Relaxed structures: Ir2Pd

In Ir2Pd, one Ir atom in 18 was replaced by Ag or In. All runs used one cell of 27 atoms, in which the atoms and the lattice relaxed.

Ag substituting for Ir in Ir2Pd (I4/mmm), 1 in 18, relaxed in PBE (Quantum ESPRESSO):
{"group": "I4mm", "cell": {"a": 8.267, "c": 11.748}, "sites": [["Ag", "2a", 0, 0, 0.1751], ["Ir", "2a", 0, 0, 0.5045], ["Ir", "8c", 0.1651, 0.1651, 0.0051], ["Ir", "8c", 0.1679, 0.1679, 0.6589], ["Ir", "8d", 0, 0.3334, 0.505], ["Ir", "8d", 0, 0.3375, 0.1595], ["Pd", "2a", 0, 0, 0.8325], ["Pd", "8c", 0.17, 0.17, 0.3352], ["Pd", "8d", 0, 0.3331, 0.8333]]}

In substituting for Ir in Ir2Pd (I4/mmm), 1 in 18, relaxed in PBE (Quantum ESPRESSO):
{"group": "I4mm", "cell": {"a": 8.288, "c": 11.766}, "sites": [["In", "2a", 0, 0, 0.178], ["Ir", "2a", 0, 0, 0.505], ["Ir", "8c", 0.1653, 0.1653, 0.0051], ["Ir", "8c", 0.1681, 0.1681, 0.6586], ["Ir", "8d", 0, 0.3332, 0.5053], ["Ir", "8d", 0, 0.3379, 0.159], ["Pd", "2a", 0, 0, 0.8322], ["Pd", "8c", 0.17, 0.17, 0.3346], ["Pd", "8d", 0, 0.3329, 0.8337]]}
